Relaxed structures: Fe2PtPd

In Fe2PtPd, the spins of the Fe atoms were started parallel, alternating in sign from one plane of Fe to the next, or absent. The atoms, the lattice and the sizes of the moments relaxed in each state.

Fe2PtPd (Pmm2), spins ferromagnetic, relaxed in PBEsol (VASP):
{"group": "Pmm2", "cell": {"a": 3.769, "b": 3.774, "c": 11.202}, "sites": [["Fe", "1b", 0, 0.5, 0.1686], ["Fe", "1b", 0, 0.5, 0.4995], ["Fe", "1c", 0.5, 0, 0.1691], ["Fe", "1c", 0.5, 0, 0.5011], ["Fe", "1c", 0.5, 0, 0.8275], ["Fe", "1d", 0.5, 0.5, 0.6632], ["Pd", "1b", 0, 0.5, 0.829], ["Pd", "1d", 0.5, 0.5, 0.0051], ["Pd", "1d", 0.5, 0.5, 0.3347], ["Pt", "1a", 0, 0, 0.0056], ["Pt", "1a", 0, 0, 0.3354], ["Pt", "1a", 0, 0, 0.6613]]}

Fe2PtPd (Pmm2), spins alternating (010) planes, relaxed in PBEsol (VASP):
{"group": "Pmm2", "cell": {"a": 3.738, "b": 3.871, "c": 10.927}, "sites": [["Fe", "1b", 0, 0.5, 0.1689], ["Fe", "1b", 0, 0.5, 0.5083], ["Fe", "1c", 0.5, 0, 0.171], ["Fe", "1c", 0.5, 0, 0.502], ["Fe", "1c", 0.5, 0, 0.8295], ["Fe", "1d", 0.5, 0.5, 0.6506], ["Pd", "1b", 0, 0.5, 0.8265], ["Pd", "1d", 0.5, 0.5, 0.0077], ["Pd", "1d", 0.5, 0.5, 0.336], ["Pt", "1a", 0, 0, 0.0072], ["Pt", "1a", 0, 0, 0.3356], ["Pt", "1a", 0, 0, 0.6567]]}

Fe2PtPd (Pmm2), no spin, relaxed in PBEsol (VASP):
{"group": "Pmm2", "cell": {"a": 3.668, "b": 3.694, "c": 10.979}, "sites": [["Fe", "1b", 0, 0.5, 0.1687], ["Fe", "1b", 0, 0.5, 0.5075], ["Fe", "1c", 0.5, 0, 0.1707], ["Fe", "1c", 0.5, 0, 0.5051], ["Fe", "1c", 0.5, 0, 0.8251], ["Fe", "1d", 0.5, 0.5, 0.6521], ["Pd", "1b", 0, 0.5, 0.8269], ["Pd", "1d", 0.5, 0.5, 0.0076], ["Pd", "1d", 0.5, 0.5, 0.3348], ["Pt", "1a", 0, 0, 0.0065], ["Pt", "1a", 0, 0, 0.3366], ["Pt", "1a", 0, 0, 0.6583]]}
